Computed properties of Sn2SSe3 (C2)

Sn2SSe3 was derived from Ge2SSe3 (C2; itself made from GeSe2 by substitution) by replacing Ge by Sn.

How was it computed?
VASP relaxed the cell in PBEsol, with PBE PAW potentials (S, Se, Sn_d), a 500 eV cutoff, Gaussian smearing of 0.02 eV. That geometry also served for the hybrid HSE06+D3(BJ) (VASP). A copy was also relaxed with the machine-learned potential PET-OMat-S.

Computing times, on virtual CPUs of a shared server
Method | k-points | One run
PBEsol (VASP) | 5×5×4 | not given
SCAN (GPAW) | 5×5×4 | 21 min on 8 CPUs
HSE06+D3(BJ) (VASP) | 3×3×2 | not given
PET-OMat-S | n/a | under 1 s on 1 CPU
One run is the wall time to compute the 12-atom cell from scratch, at fixed geometry with those k-points, plus any analysis of its bands, orbitals and charges, which differs between methods.

The formation energy's elemental references include the S8 molecule.

Where are the atoms?
The crystal is monoclinic (C2). Its primitive cell in fractional coordinates:
a, b, c = 6.69, 6.69, 8.187 Å; α, β, γ = 90.52°, 90.52°, 104.52°
S 0.1241 0.3752 0.9959
S 0.6248 0.8759 0.0041
Sn 0.9968 0.495 0.2451
Sn 0.997 0.003 0
Sn 0.505 0.0032 0.7549
Sn 0.5012 0.4988 0.5
Se 0.606 0.3563 0.2329
Se 0.1104 0.3591 0.511
Se 0.1361 0.886 0.2632
Se 0.114 0.8639 0.7368
Se 0.6409 0.8896 0.489
Se 0.6437 0.394 0.7671

What does the calculation predict?
Property | Method and value
Band gap (eV) | PBEsol gives 1.15, HSE06+D3(BJ) gives 2.15
Formation energy (eV/atom) | PBEsol gives −0.276, PET-OMat-S gives −0.317
Volume per atom (Å³) | PBEsol gives 29.56, PET-OMat-S gives 33.53
Bulk modulus (GPa) | PET-OMat-S gives 9
Harmonic-mean electron mass (m_e) | PBEsol gives 0.184
Harmonic-mean hole mass (m_e) | PBEsol gives 0.39

In PBEsol the gap is direct; the valence edge is mainly Se p; the conduction edge is mainly Se p and Sn s.

What is known of its stability?
At 0 K, PET-OMat-S finds no imaginary vibration in a supercell of 48 atoms.